Cd7Se6Te (R3m)

The starting structure is that of CdSe (F-43m), with 1/7 of the Se replaced by Te in one ordered arrangement.

Structure relaxed by r2SCAN in the program VASP. Also run on that structure: the hybrid HSE06 (VASP). Relaxed separately: PBEsol (VASP) and the machine-learned potential MACE-MPA-0.

Computing times, on virtual CPUs of a shared AMD EPYC server
Method | k-points | One run
r2SCAN (VASP) | 7×7×7 | 9 min on 16 CPUs
PBEsol (VASP) | 7×7×7 | 3.3 min on 8 CPUs
SCAN+rVV10 (VASP) | 7×7×7 | 12 min on 12 CPUs
HSE06 (VASP) | 4×4×4 | 66 min on 16 CPUs
MACE-MPA-0 | n/a | under 1 s on 1 CPU
One run is the wall time to compute the 14-atom cell from scratch, at fixed geometry with those k-points, plus any analysis of its bands, orbitals and charges, which differs between methods.

Spin-orbit coupling is left out of the properties listed below, though the crystal holds Te.

Property | Method and value
Band gap (eV) | r2SCAN gives 0.41, HSE06 gives 0.84, PBEsol gives 0.00
Formation energy (eV/atom) | r2SCAN gives −0.716, PBEsol gives −0.525, MACE-MPA-0 gives −0.609
Volume per atom (Å³) | r2SCAN gives 29.76, PBEsol gives 29.05, MACE-MPA-0 gives 31.19
Bulk modulus (GPa) | MACE-MPA-0 gives 38
Harmonic-mean electron mass (m_e) | r2SCAN gives 0.086
Harmonic-mean hole mass (m_e) | r2SCAN gives 0.30

In r2SCAN the valence edge is mainly Te p; the conduction edge is mainly Cd s and Se s.

At 0 K, MACE-MPA-0 finds no imaginary vibration in a supercell of 56 atoms.

The crystal is trigonal (R3m). Its primitive cell in POSCAR format:
Cd7Se6Te
1.0
2.1915 3.7957 0
-2.1915 3.7957 0
0 -2.5305 25.046
Se Cd Te
6 7 1
Direct
0.3237 0.3237 0.971
0.8908 0.8908 0.6723
0.1774 0.1774 0.5321
0.4639 0.4639 0.3918
0.7505 0.7505 0.2516
0.0371 0.0371 0.1113
0.0017 0.0017 0.0051
0.2884 0.2884 0.8653
0.5689 0.5689 0.7068
0.8554 0.8554 0.5661
0.142 0.142 0.4259
0.4285 0.4285 0.2856
0.7151 0.7151 0.1454
0.6066 0.6066 0.8198